Relaxed structures: ZrTiN2

In ZrTiN2, every Ti atom was replaced by V, Nb or Hf. Each began in the structure of ZrTiN2, and the atoms and the lattice relaxed within its symmetry.

ZrTiN2 (Pmma), relaxed in r2SCAN:
{"group": "Pmma", "cell": {"a": 5.333, "b": 3.072, "c": 5.318}, "sites": [["N", "2a", 0, 0, 0], ["N", "2d", 0, 0.5, 0.5], ["Ti", "2e", 0.25, 0, 0.336], ["Zr", "2f", 0.25, 0.5, 0.8312]]}

ZrTiN2 (Pmma), relaxed in PBEsol:
{"group": "Pmma", "cell": {"a": 5.287, "b": 3.052, "c": 5.284}, "sites": [["N", "2a", 0, 0, 0], ["N", "2d", 0, 0.5, 0.5], ["Ti", "2e", 0.25, 0, 0.3355], ["Zr", "2f", 0.25, 0.5, 0.8313]]}

ZrTiN2 (Pmma), relaxed in r2SCAN+D3(BJ):
{"group": "Pmma", "cell": {"a": 5.313, "b": 3.06, "c": 5.296}, "sites": [["N", "2a", 0, 0, 0], ["N", "2d", 0, 0.5, 0.5], ["Ti", "2e", 0.25, 0, 0.3359], ["Zr", "2f", 0.25, 0.5, 0.8312]]}

ZrVN2 (Pmma), spin-polarized, relaxed in PBEsol:
{"group": "Pmma", "cell": {"a": 5.314, "b": 2.985, "c": 5.168}, "sites": [["N", "2a", 0, 0, 0], ["N", "2d", 0, 0.5, 0.5], ["V", "2e", 0.25, 0, 0.3371], ["Zr", "2f", 0.25, 0.5, 0.8307]]}

ZrVN2 (Pmma), spin-polarized, relaxed in r2SCAN+D3(BJ):
{"group": "Pmma", "cell": {"a": 5.342, "b": 3.009, "c": 5.205}, "sites": [["N", "2a", 0, 0, 0], ["N", "2d", 0, 0.5, 0.5], ["V", "2e", 0.25, 0, 0.337], ["Zr", "2f", 0.25, 0.5, 0.8302]]}

ZrNbN2 (Pmma), relaxed in r2SCAN+D3(BJ):
{"group": "Pmma", "cell": {"a": 5.509, "b": 3.064, "c": 5.311}, "sites": [["N", "2a", 0, 0, 0], ["N", "2d", 0, 0.5, 0.5], ["Nb", "2e", 0.25, 0, 0.3335], ["Zr", "2f", 0.25, 0.5, 0.8322]]}

ZrHfN2 (Pmma), relaxed in r2SCAN+D3(BJ):
{"group": "Pmma", "cell": {"a": 5.44, "b": 3.153, "c": 5.463}, "sites": [["Hf", "2e", 0.25, 0, 0.333], ["N", "2a", 0, 0, 0], ["N", "2d", 0, 0.5, 0.5], ["Zr", "2f", 0.25, 0.5, 0.8339]]}

ZrVN2 (Pmma), held on the lattice of ZrTiN2, spin-polarized, relaxed in r2SCAN:
{"group": "Pmma", "cell": {"a": 5.332, "b": 3.072, "c": 5.318}, "sites": [["N", "2a", 0, 0, 0], ["N", "2d", 0, 0.5, 0.5], ["V", "2e", 0.25, 0, 0.3389], ["Zr", "2f", 0.25, 0.5, 0.83]]}

ZrVN2 (Pmma), held on the lattice of ZrTiN2, spin-polarized, relaxed in PBEsol:
{"group": "Pmma", "cell": {"a": 5.287, "b": 3.052, "c": 5.284}, "sites": [["N", "2a", 0, 0, 0], ["N", "2d", 0, 0.5, 0.5], ["V", "2e", 0.25, 0, 0.3383], ["Zr", "2f", 0.25, 0.5, 0.8305]]}

ZrVN2 (Pmma), held on the lattice of ZrTiN2, spin-polarized, relaxed in r2SCAN+D3(BJ):
{"group": "Pmma", "cell": {"a": 5.312, "b": 3.06, "c": 5.297}, "sites": [["N", "2a", 0, 0, 0], ["N", "2d", 0, 0.5, 0.5], ["V", "2e", 0.25, 0, 0.3387], ["Zr", "2f", 0.25, 0.5, 0.8301]]}
